Relaxed structures: WMo3S8

Biaxial strain was applied to WMo3S8 in the (010) plane. Positive strain is tensile. Indices refer to the conventional cell of the ordered crystal (Pmm2). On the hexagonal axes of the simpler crystal in which Mo and W aren't told apart, (010) is of the type {0001}. The atoms and the rest of the lattice relaxed, so that the only stress is the imposed one.

WMo3S8 (Pmm2), -2.4% biaxial strain in the (010) plane, relaxed in PBE+D3(BJ) (VASP):
{"group": "Pmm2", "cell": {"a": 3.074, "b": 12.186, "c": 5.324}, "sites": [["Mo", "1a", 0, 0, 0.8336], ["Mo", "1c", 0.5, 0, 0.3336], ["Mo", "1d", 0.5, 0.5, 0.6671], ["S", "2g", 0, 0.1306, 0.1669], ["S", "2g", 0, 0.3689, 0.8327], ["S", "2h", 0.5, 0.1306, 0.6669], ["S", "2h", 0.5, 0.3689, 0.3335], ["W", "1b", 0, 0.5, 0.1656]]}

WMo3S8 (Pmm2), -1.2% biaxial strain in the (010) plane, relaxed in PBE+D3(BJ) (VASP):
{"group": "Pmm2", "cell": {"a": 3.111, "b": 12.136, "c": 5.39}, "sites": [["Mo", "1a", 0, 0, 0.8335], ["Mo", "1c", 0.5, 0, 0.3335], ["Mo", "1d", 0.5, 0.5, 0.6673], ["S", "2g", 0, 0.13, 0.1668], ["S", "2g", 0, 0.3695, 0.833], ["S", "2h", 0.5, 0.13, 0.6668], ["S", "2h", 0.5, 0.3695, 0.3334], ["W", "1b", 0, 0.5, 0.1656]]}

WMo3S8 (Pmm2), +1.2% biaxial strain in the (010) plane, relaxed in PBE+D3(BJ) (VASP):
{"group": "Pmm2", "cell": {"a": 3.187, "b": 12.039, "c": 5.52}, "sites": [["Mo", "1a", 0, 0, 0.8332], ["Mo", "1c", 0.5, 0, 0.3333], ["Mo", "1d", 0.5, 0.5, 0.6677], ["S", "2g", 0, 0.1289, 0.1666], ["S", "2g", 0, 0.3706, 0.8336], ["S", "2h", 0.5, 0.1289, 0.6666], ["S", "2h", 0.5, 0.3707, 0.3333], ["W", "1b", 0, 0.5, 0.1657]]}

WMo3S8 (Pmm2), +2.4% biaxial strain in the (010) plane, relaxed in PBE+D3(BJ) (VASP):
{"group": "Pmm2", "cell": {"a": 3.225, "b": 11.991, "c": 5.586}, "sites": [["Mo", "1a", 0, 0, 0.8332], ["Mo", "1c", 0.5, 0, 0.3332], ["Mo", "1d", 0.5, 0.5, 0.6679], ["S", "2g", 0, 0.1284, 0.1665], ["S", "2g", 0, 0.3711, 0.8339], ["S", "2h", 0.5, 0.1285, 0.6666], ["S", "2h", 0.5, 0.3712, 0.3331], ["W", "1b", 0, 0.5, 0.1656]]}

WMo3S8 (Pmm2), +2.4% biaxial strain in the (010) plane, other dimensions held, relaxed in PBE+D3(BJ) (VASP):
{"group": "Pmm2", "cell": {"a": 3.225, "b": 12.086, "c": 5.586}, "sites": [["Mo", "1a", 0, 0, 0.8332], ["Mo", "1c", 0.5, 0, 0.3332], ["Mo", "1d", 0.5, 0.5, 0.6679], ["S", "2g", 0, 0.1275, 0.1665], ["S", "2g", 0, 0.372, 0.8339], ["S", "2h", 0.5, 0.1275, 0.6665], ["S", "2h", 0.5, 0.3721, 0.3331], ["W", "1b", 0, 0.5, 0.1656]]}
